Relaxed structures: TaWMo5

In TaWMo5, one Mo atom in 25 (site 1 of 5) was replaced by Ti or Hf. All runs used one cell of 35 atoms, in which the atoms and the lattice relaxed.

TaWMo5 (I4mm), relaxed in r2SCAN+D3(BJ):
{"group": "I4mm", "cell": {"a": 3.157, "c": 22.157}, "sites": [["Mo", "2a", 0, 0, 0.1431], ["Mo", "2a", 0, 0, 0.2844], ["Mo", "2a", 0, 0, 0.4261], ["Mo", "2a", 0, 0, 0.5744], ["Mo", "2a", 0, 0, 0.7153], ["Ta", "2a", 0, 0, 0], ["W", "2a", 0, 0, 0.8568]]}

TaWMo5 (I4mm), relaxed in HSE06:
{"group": "I4mm", "cell": {"a": 3.157, "c": 22.188}, "sites": [["Mo", "2a", 0, 0, 0.1431], ["Mo", "2a", 0, 0, 0.284], ["Mo", "2a", 0, 0, 0.4257], ["Mo", "2a", 0, 0, 0.5749], ["Mo", "2a", 0, 0, 0.7155], ["Ta", "2a", 0, 0, 0.9999], ["W", "2a", 0, 0, 0.8569]]}

TaWMo5 (I4mm), relaxed in HSE03:
{"group": "I4mm", "cell": {"a": 3.158, "c": 22.192}, "sites": [["Mo", "2a", 0, 0, 0.1431], ["Mo", "2a", 0, 0, 0.2841], ["Mo", "2a", 0, 0, 0.4257], ["Mo", "2a", 0, 0, 0.5749], ["Mo", "2a", 0, 0, 0.7155], ["Ta", "2a", 0, 0, 0.9999], ["W", "2a", 0, 0, 0.8568]]}

Ti substituting for Mo (site 1 of 5) in TaWMo5 (I4mm), 1 in 25, relaxed in r2SCAN:
{"group": "I4", "cell": {"a": 7.088, "c": 22.251}, "sites": [["Mo", "2a", 0, 0, 0.0257], ["Mo", "2a", 0, 0, 0.3151], ["Mo", "2a", 0, 0, 0.4571], ["Mo", "2a", 0, 0, 0.8844], ["Mo", "8c", 0.0983, 0.7001, 0.8154], ["Mo", "8c", 0.0994, 0.7001, 0.5256], ["Mo", "8c", 0.0997, 0.6998, 0.9565], ["Mo", "8c", 0.1001, 0.6998, 0.385], ["Mo", "8c", 0.1021, 0.6994, 0.6738], ["Ta", "2a", 0, 0, 0.6002], ["Ta", "8c", 0.1009, 0.6986, 0.0997], ["Ti", "2a", 0, 0, 0.1752], ["W", "2a", 0, 0, 0.7431], ["W", "8c", 0.1012, 0.6986, 0.2438]]}

Ti substituting for Mo (site 1 of 5) in TaWMo5 (I4mm), 1 in 25, relaxed in PBEsol:
{"group": "I4", "cell": {"a": 7.043, "c": 22.107}, "sites": [["Mo", "2a", 0, 0, 0.0258], ["Mo", "2a", 0, 0, 0.3152], ["Mo", "2a", 0, 0, 0.4571], ["Mo", "2a", 0, 0, 0.8845], ["Mo", "8c", 0.0984, 0.7, 0.8154], ["Mo", "8c", 0.0994, 0.7, 0.5257], ["Mo", "8c", 0.0997, 0.6999, 0.9565], ["Mo", "8c", 0.1001, 0.7, 0.385], ["Mo", "8c", 0.1016, 0.6994, 0.6737], ["Ta", "2a", 0, 0, 0.6001], ["Ta", "8c", 0.1007, 0.699, 0.0997], ["Ti", "2a", 0, 0, 0.1749], ["W", "2a", 0, 0, 0.7431], ["W", "8c", 0.101, 0.699, 0.2438]]}

Ti substituting for Mo (site 1 of 5) in TaWMo5 (I4mm), 1 in 25, relaxed in r2SCAN+D3(BJ):
{"group": "I4", "cell": {"a": 7.058, "c": 22.156}, "sites": [["Mo", "2a", 0, 0, 0.1151], ["Mo", "2a", 0, 0, 0.2571], ["Mo", "2a", 0, 0, 0.6844], ["Mo", "2a", 0, 0, 0.8258], ["Mo", "8c", 0.0984, 0.7001, 0.6154], ["Mo", "8c", 0.0994, 0.7, 0.3257], ["Mo", "8c", 0.0997, 0.6999, 0.7565], ["Mo", "8c", 0.1001, 0.6999, 0.185], ["Mo", "8c", 0.102, 0.6994, 0.4737], ["Ta", "2a", 0, 0, 0.4002], ["Ta", "8c", 0.1008, 0.6988, 0.8997], ["Ti", "2a", 0, 0, 0.9751], ["W", "2a", 0, 0, 0.5431], ["W", "8c", 0.1011, 0.6987, 0.0438]]}

Ti substituting for Mo (site 1 of 5) in TaWMo5 (I4mm), 1 in 25, relaxed in HSE06:
{"group": "I4", "cell": {"a": 7.059, "c": 22.187}, "sites": [["Mo", "2a", 0, 0, 0.0251], ["Mo", "2a", 0, 0, 0.3154], ["Mo", "2a", 0, 0, 0.4571], ["Mo", "2a", 0, 0, 0.8841], ["Mo", "8c", 0.0981, 0.7002, 0.8157], ["Mo", "8c", 0.0993, 0.7001, 0.5251], ["Mo", "8c", 0.0997, 0.6997, 0.9564], ["Mo", "8c", 0.1002, 0.6997, 0.3849], ["Mo", "8c", 0.1024, 0.6993, 0.6741], ["Ta", "2a", 0, 0, 0.6002], ["Ta", "8c", 0.1009, 0.6984, 0.0997], ["Ti", "2a", 0, 0, 0.1757], ["W", "2a", 0, 0, 0.7431], ["W", "8c", 0.1014, 0.6982, 0.244]]}

Hf substituting for Mo (site 1 of 5) in TaWMo5 (I4mm), 1 in 25, relaxed in r2SCAN:
{"group": "I4", "cell": {"a": 7.106, "c": 22.309}, "sites": [["Hf", "2a", 0, 0, 0.1745], ["Mo", "2a", 0, 0, 0.0251], ["Mo", "2a", 0, 0, 0.3159], ["Mo", "2a", 0, 0, 0.4571], ["Mo", "2a", 0, 0, 0.8844], ["Mo", "8c", 0.0979, 0.7004, 0.8157], ["Mo", "8c", 0.099, 0.7003, 0.5253], ["Mo", "8c", 0.0998, 0.6998, 0.9563], ["Mo", "8c", 0.1001, 0.6998, 0.3852], ["Mo", "8c", 0.1011, 0.7001, 0.6739], ["Ta", "2a", 0, 0, 0.6001], ["Ta", "8c", 0.1023, 0.6956, 0.0986], ["W", "2a", 0, 0, 0.7433], ["W", "8c", 0.1028, 0.6952, 0.2448]]}

Hf substituting for Mo (site 1 of 5) in TaWMo5 (I4mm), 1 in 25, relaxed in PBEsol:
{"group": "I4", "cell": {"a": 7.061, "c": 22.166}, "sites": [["Hf", "2a", 0, 0, 0.1742], ["Mo", "2a", 0, 0, 0.0252], ["Mo", "2a", 0, 0, 0.316], ["Mo", "2a", 0, 0, 0.4571], ["Mo", "2a", 0, 0, 0.8846], ["Mo", "8c", 0.0982, 0.7003, 0.8157], ["Mo", "8c", 0.0991, 0.7003, 0.5254], ["Mo", "8c", 0.0998, 0.6999, 0.9563], ["Mo", "8c", 0.1001, 0.6999, 0.3853], ["Mo", "8c", 0.1006, 0.7002, 0.6737], ["Ta", "2a", 0, 0, 0.6], ["Ta", "8c", 0.1021, 0.6959, 0.0986], ["W", "2a", 0, 0, 0.7433], ["W", "8c", 0.1026, 0.6956, 0.2448]]}

Hf substituting for Mo (site 1 of 5) in TaWMo5 (I4mm), 1 in 25, relaxed in r2SCAN+D3(BJ):
{"group": "I4", "cell": {"a": 7.077, "c": 22.215}, "sites": [["Hf", "2a", 0, 0, 0.9744], ["Mo", "2a", 0, 0, 0.1159], ["Mo", "2a", 0, 0, 0.2571], ["Mo", "2a", 0, 0, 0.6845], ["Mo", "2a", 0, 0, 0.8252], ["Mo", "8c", 0.098, 0.7004, 0.6157], ["Mo", "8c", 0.0991, 0.7003, 0.3254], ["Mo", "8c", 0.0998, 0.6999, 0.7563], ["Mo", "8c", 0.1001, 0.6998, 0.1852], ["Mo", "8c", 0.1011, 0.7001, 0.4738], ["Ta", "2a", 0, 0, 0.4001], ["Ta", "8c", 0.1022, 0.6957, 0.8987], ["W", "2a", 0, 0, 0.5433], ["W", "8c", 0.1027, 0.6954, 0.0448]]}

Hf substituting for Mo (site 1 of 5) in TaWMo5 (I4mm), 1 in 25, relaxed in HSE06:
{"group": "I4", "cell": {"a": 7.078, "c": 22.249}, "sites": [["Hf", "2a", 0, 0, 0.9748], ["Mo", "2a", 0, 0, 0.1162], ["Mo", "2a", 0, 0, 0.2571], ["Mo", "2a", 0, 0, 0.6842], ["Mo", "2a", 0, 0, 0.8245], ["Mo", "8c", 0.0976, 0.7005, 0.616], ["Mo", "8c", 0.0988, 0.7003, 0.3248], ["Mo", "8c", 0.0998, 0.6997, 0.7562], ["Mo", "8c", 0.1002, 0.6997, 0.1852], ["Mo", "8c", 0.1015, 0.7, 0.4742], ["Ta", "2a", 0, 0, 0.4001], ["Ta", "8c", 0.1025, 0.6952, 0.8985], ["W", "2a", 0, 0, 0.5433], ["W", "8c", 0.1031, 0.6946, 0.045]]}

Hf substituting for Mo (site 1 of 5) in TaWMo5 (I4mm), 1 in 25, relaxed in HSE03:
{"group": "I4", "cell": {"a": 7.082, "c": 22.255}, "sites": [["Hf", "2a", 0, 0, 0.1748], ["Mo", "2a", 0, 0, 0.0246], ["Mo", "2a", 0, 0, 0.3162], ["Mo", "2a", 0, 0, 0.4571], ["Mo", "2a", 0, 0, 0.8843], ["Mo", "8c", 0.0977, 0.7004, 0.816], ["Mo", "8c", 0.0989, 0.7003, 0.5248], ["Mo", "8c", 0.0998, 0.6998, 0.9562], ["Mo", "8c", 0.1002, 0.6997, 0.3852], ["Mo", "8c", 0.1014, 0.7001, 0.6742], ["Ta", "2a", 0, 0, 0.6001], ["Ta", "8c", 0.1025, 0.6952, 0.0985], ["W", "2a", 0, 0, 0.7433], ["W", "8c", 0.1031, 0.6946, 0.245]]}
